Relaxed structures: NdFeNi4

A uniaxial stress strained NdFeNi4 along [0001]. Positive strain is tensile. The atoms and the rest of the lattice relaxed, so that the only stress is the imposed one.

NdFeNi4 (P-6m2), -1.2% uniaxial strain along [0001], spin-polarized, relaxed in PBEsol (VASP):
{"group": "P-6m2", "cell": {"a": 4.913, "c": 3.849}, "sites": [["Fe", "1a", 0, 0, 0], ["Nd", "1e", "2/3", "1/3", 0], ["Ni", "1c", "1/3", "2/3", 0], ["Ni", "3k", 0.1668, 0.3337, 0.5]]}

NdFeNi4 (P-6m2), -2.4% uniaxial strain along [0001], spin-polarized, relaxed in PBEsol (VASP):
{"group": "P-6m2", "cell": {"a": 4.937, "c": 3.802}, "sites": [["Fe", "1a", 0, 0, 0], ["Nd", "1e", "2/3", "1/3", 0], ["Ni", "1c", "1/3", "2/3", 0], ["Ni", "3k", 0.1668, 0.3336, 0.5]]}

NdFeNi4 (P-6m2), -3.6% uniaxial strain along [0001], spin-polarized, relaxed in PBEsol (VASP):
{"group": "P-6m2", "cell": {"a": 4.962, "c": 3.756}, "sites": [["Fe", "1a", 0, 0, 0], ["Nd", "1e", "2/3", "1/3", 0], ["Ni", "1c", "1/3", "2/3", 0], ["Ni", "3k", 0.1668, 0.3336, 0.5]]}

NdFeNi4 (P-6m2), -3.6% uniaxial strain along [0001], other dimensions held, spin-polarized, relaxed in PBEsol (VASP):
{"group": "P-6m2", "cell": {"a": 4.886, "c": 3.756}, "sites": [["Fe", "1a", 0, 0, 0], ["Nd", "1e", "2/3", "1/3", 0], ["Ni", "1c", "1/3", "2/3", 0], ["Ni", "3k", 0.1666, 0.3333, 0.5]]}
